Relaxed structures: Sr3ZnN

In Sr3ZnN, one Zn atom in 7 was replaced by Mg, Al or Ni. All runs used one cell of 35 atoms, in which the atoms and the lattice relaxed.

Sr3ZnN (R-3m), relaxed in r2SCAN:
{"group": "R-3m", "cell": {"a": 7.401, "c": 9.075}, "sites": [["N", "3b", 0, 0, 0.5], ["Sr", "9e", 0, 0.5, 0], ["Zn", "3a", 0, 0, 0]]}

Sr3ZnN (R-3m), relaxed in PBEsol:
{"group": "R-3m", "cell": {"a": 7.32, "c": 8.974}, "sites": [["N", "3b", 0, 0, 0.5], ["Sr", "9e", 0, 0.5, 0], ["Zn", "3a", 0, 0, 0]]}

Sr3ZnN (R-3m), relaxed in r2SCAN+rVV10:
{"group": "R-3m", "cell": {"a": 7.367, "c": 9.035}, "sites": [["N", "3b", 0, 0, 0.5], ["Sr", "9e", 0, 0.5, 0], ["Zn", "3a", 0, 0, 0]]}

Sr3ZnN (R-3m), relaxed in HSE06:
{"group": "R-3m", "cell": {"a": 7.427, "c": 9.108}, "sites": [["N", "3b", 0, 0, 0.5], ["Sr", "9e", 0, 0.5, 0], ["Zn", "3a", 0, 0, 0]]}

Mg substituting for Zn in Sr3ZnN (R-3m), 1 in 7, relaxed in r2SCAN:
{"group": "R-3", "cell": {"a": 19.648, "c": 9.106}, "sites": [["Mg", "3a", 0, 0, 0], ["N", "3b", 0, 0, 0.5], ["N", "18f", 0.0477, 0.2387, 0.1673], ["Sr", "9e", 0, 0.5, 0], ["Sr", "18f", 0.0241, 0.6198, 0.3313], ["Sr", "18f", 0.0244, 0.1205, 0.3363], ["Sr", "18f", 0.0728, 0.8555, 0.999], ["Zn", "18f", 0.0476, 0.2379, 0.6676]]}

Mg substituting for Zn in Sr3ZnN (R-3m), 1 in 7, relaxed in PBEsol:
{"group": "R-3", "cell": {"a": 19.425, "c": 9.002}, "sites": [["Mg", "3a", 0, 0, 0], ["N", "3b", 0, 0, 0.5], ["N", "18f", 0.0477, 0.2386, 0.1672], ["Sr", "9e", 0, 0.5, 0], ["Sr", "18f", 0.0241, 0.6199, 0.3312], ["Sr", "18f", 0.0245, 0.1206, 0.3365], ["Sr", "18f", 0.0729, 0.8554, 0.9988], ["Zn", "18f", 0.0476, 0.2378, 0.6677]]}

Mg substituting for Zn in Sr3ZnN (R-3m), 1 in 7, relaxed in r2SCAN+rVV10:
{"group": "R-3", "cell": {"a": 19.558, "c": 9.066}, "sites": [["Mg", "3a", 0, 0, 0], ["N", "3b", 0, 0, 0.5], ["N", "18f", 0.0477, 0.2387, 0.1672], ["Sr", "9e", 0, 0.5, 0], ["Sr", "18f", 0.0241, 0.6199, 0.3312], ["Sr", "18f", 0.0244, 0.1206, 0.3365], ["Sr", "18f", 0.0729, 0.8554, 0.9989], ["Zn", "18f", 0.0475, 0.2379, 0.6677]]}

Mg substituting for Zn in Sr3ZnN (R-3m), 1 in 7, relaxed in HSE06:
{"group": "R-3", "cell": {"a": 19.707, "c": 9.134}, "sites": [["Mg", "3a", 0, 0, 0], ["N", "3b", 0, 0, 0.5], ["N", "18f", 0.0477, 0.2387, 0.1673], ["Sr", "9e", 0, 0.5, 0], ["Sr", "18f", 0.0241, 0.6197, 0.3316], ["Sr", "18f", 0.0243, 0.1202, 0.3357], ["Sr", "18f", 0.0726, 0.8558, 0.9991], ["Zn", "18f", 0.0476, 0.2378, 0.6679]]}

Al substituting for Zn in Sr3ZnN (R-3m), 1 in 7, relaxed in r2SCAN:
{"group": "R-3", "cell": {"a": 19.597, "c": 9.081}, "sites": [["Al", "3a", 0, 0, 0], ["N", "3b", 0, 0, 0.5], ["N", "18f", 0.0478, 0.239, 0.1673], ["Sr", "9e", 0, 0.5, 0], ["Sr", "18f", 0.0236, 0.1182, 0.3315], ["Sr", "18f", 0.0238, 0.619, 0.3336], ["Sr", "18f", 0.0711, 0.858, 0.0001], ["Zn", "18f", 0.0476, 0.239, 0.6668]]}

Al substituting for Zn in Sr3ZnN (R-3m), 1 in 7, relaxed in PBEsol:
{"group": "R-3", "cell": {"a": 19.374, "c": 8.979}, "sites": [["Al", "3a", 0, 0, 0], ["N", "3b", 0, 0, 0.5], ["N", "18f", 0.0478, 0.239, 0.1672], ["Sr", "9e", 0, 0.5, 0], ["Sr", "18f", 0.0234, 0.1182, 0.3316], ["Sr", "18f", 0.0237, 0.619, 0.3339], ["Sr", "18f", 0.071, 0.8579, 0.0004], ["Zn", "18f", 0.0475, 0.2388, 0.6668]]}

Al substituting for Zn in Sr3ZnN (R-3m), 1 in 7, relaxed in r2SCAN+rVV10:
{"group": "R-3", "cell": {"a": 19.508, "c": 9.041}, "sites": [["Al", "3a", 0, 0, 0], ["N", "3b", 0, 0, 0.5], ["N", "18f", 0.0478, 0.239, 0.1673], ["Sr", "9e", 0, 0.5, 0], ["Sr", "18f", 0.0236, 0.1183, 0.3316], ["Sr", "18f", 0.0238, 0.6191, 0.3335], ["Sr", "18f", 0.0711, 0.858, 0], ["Zn", "18f", 0.0476, 0.239, 0.6668]]}

Al substituting for Zn in Sr3ZnN (R-3m), 1 in 7, relaxed in HSE06:
{"group": "R-3", "cell": {"a": 19.653, "c": 9.108}, "sites": [["Al", "3a", 0, 0, 0], ["N", "3b", 0, 0, 0.5], ["N", "18f", 0.0478, 0.2391, 0.1674], ["Sr", "9e", 0, 0.5, 0], ["Sr", "18f", 0.0236, 0.1179, 0.3309], ["Sr", "18f", 0.0238, 0.619, 0.3337], ["Sr", "18f", 0.0709, 0.8584, 0.0001], ["Zn", "18f", 0.0475, 0.239, 0.6667]]}

Ni substituting for Zn in Sr3ZnN (R-3m), 1 in 7, relaxed in r2SCAN:
{"group": "R-3", "cell": {"a": 19.528, "c": 9.044}, "sites": [["N", "3b", 0, 0, 0.5], ["N", "18f", 0.0475, 0.2375, 0.1661], ["Ni", "3a", 0, 0, 0], ["Sr", "9e", 0, 0.5, 0], ["Sr", "18f", 0.0226, 0.1176, 0.3308], ["Sr", "18f", 0.0232, 0.6179, 0.3366], ["Sr", "18f", 0.0697, 0.8588, 0.0021], ["Zn", "18f", 0.0473, 0.2386, 0.6656]]}

Ni substituting for Zn in Sr3ZnN (R-3m), 1 in 7, relaxed in PBEsol:
{"group": "R-3", "cell": {"a": 19.318, "c": 8.938}, "sites": [["N", "3b", 0, 0, 0.5], ["N", "18f", 0.0475, 0.2377, 0.1661], ["Ni", "3a", 0, 0, 0], ["Sr", "9e", 0, 0.5, 0], ["Sr", "18f", 0.0221, 0.1172, 0.3303], ["Sr", "18f", 0.0231, 0.6176, 0.3372], ["Sr", "18f", 0.0692, 0.8591, 0.0027], ["Zn", "18f", 0.0471, 0.2383, 0.6655]]}

Ni substituting for Zn in Sr3ZnN (R-3m), 1 in 7, relaxed in r2SCAN+rVV10:
{"group": "R-3", "cell": {"a": 19.439, "c": 9.002}, "sites": [["N", "3b", 0, 0, 0.5], ["N", "18f", 0.0475, 0.2375, 0.1661], ["Ni", "3a", 0, 0, 0], ["Sr", "9e", 0, 0.5, 0], ["Sr", "18f", 0.0225, 0.1175, 0.3307], ["Sr", "18f", 0.0232, 0.6179, 0.3367], ["Sr", "18f", 0.0696, 0.8588, 0.0022], ["Zn", "18f", 0.0473, 0.2385, 0.6656]]}

Ni substituting for Zn in Sr3ZnN (R-3m), 1 in 7, relaxed in HSE06:
{"group": "R-3", "cell": {"a": 19.591, "c": 9.074}, "sites": [["N", "3b", 0, 0, 0.5], ["N", "18f", 0.0474, 0.237, 0.166], ["Ni", "3a", 0, 0, 0], ["Sr", "9e", 0, 0.5, 0], ["Sr", "18f", 0.0225, 0.1177, 0.3309], ["Sr", "18f", 0.0232, 0.6181, 0.3367], ["Sr", "18f", 0.0698, 0.8586, 0.0022], ["Zn", "18f", 0.0475, 0.2396, 0.6647]]}
